Relaxed structures: AlGa3O6

In AlGa3O6, a fraction x of the Ga atoms was replaced by Ti. Every composition used one cell of 10 atoms with 3 of these sites, and the atoms and the lattice relaxed.

TiAlGa2O6 (R3), spin-polarized, relaxed in PBEsol (Quantum ESPRESSO):
{"group": "R3", "cell": {"a": 4.993, "c": 13.441}, "sites": [["Al", "3a", 0, 0, 0.8511], ["Ga", "3a", 0, 0, 0.1456], ["Ga", "3a", 0, 0, 0.3558], ["O", "9b", 0.0362, 0.3495, 0.9157], ["O", "9b", 0.0372, 0.6717, 0.4194], ["Ti", "3a", 0, 0, 0.6424]]}

Ti2AlGaO6 (R3), spin-polarized, relaxed in PBEsol (Quantum ESPRESSO):
{"group": "R3", "cell": {"a": 5.024, "c": 13.511}, "sites": [["Al", "3a", 0, 0, 0.1504], ["Ga", "3a", 0, 0, 0.643], ["O", "9b", 0.0102, 0.7083, 0.2485], ["O", "9b", 0.0111, 0.3662, 0.4182], ["Ti", "3a", 0, 0, 0.3568], ["Ti", "3a", 0, 0, 0.8499]]}
